Relaxed structures: IrAgGe2

Films of IrAgGe2 with (100) faces were cut to different thicknesses. Each has the bulk's composition, and bare surfaces. Indices refer to the conventional cell of the ordered crystal (Pmn21). The in-plane lattice was held at the bulk's, and all atoms relaxed.

The (100) surface of IrAgGe2 (Pmn21), 3.7 Å film, relaxed in PBEsol (VASP):
8
Lattice="5.7733 0 0 0 6.1947 0 0 0 14.84" pbc="T T F"
Ge 0.005 0.001 6.044
Ge 2.881 3.096 6.043
Ag 1.443 1.549 7.426
Ir 4.33 1.549 7.419
Ir 1.443 4.646 7.421
Ag 4.33 4.646 7.414
Ge 5.769 3.098 8.796
Ge 2.892 6.194 8.797

The (100) surface of IrAgGe2 (Pmn21), 5.5 Å film, relaxed in PBEsol (VASP):
12
Lattice="5.7733 0 0 0 6.1947 0 0 0 16.6799" pbc="T T F"
Ge 1.963 2.863 5.735
Ge 0.521 0.621 6.28
Ag 4.021 4.501 6.702
Ir 1.063 4.596 6.998
Ir 4.974 0.566 8.34
Ag 2.782 2.464 8.34
Ge 5.576 2.916 8.34
Ge 2.587 6.06 8.34
Ir 1.063 4.596 9.682
Ag 4.021 4.501 9.978
Ge 0.521 0.621 10.4
Ge 1.963 2.863 10.945

The (100) surface of IrAgGe2 (Pmn21), 7.4 Å film, relaxed in PBEsol (VASP):
16
Lattice="5.7733 0 0 0 6.1947 0 0 0 18.5199" pbc="T T F"
Ag 5.771 3.97 6.01
Ge 1.594 0.928 6.612
Ge 3.393 2.759 6.64
Ge 4.432 5.945 6.982
Ir 2.32 4.883 7.121
Ir 5.398 1.819 7.734
Ge 0.84 3.785 8.689
Ag 1.998 0.689 9.239
Ag 3.775 3.787 9.28
Ge 4.934 0.687 9.831
Ir 0.375 4.917 10.786
Ir 3.454 1.786 11.399
Ge 1.342 2.848 11.537
Ge 4.179 4.025 11.908
Ge 2.38 5.856 11.88
Ag 0.002 0.873 12.51
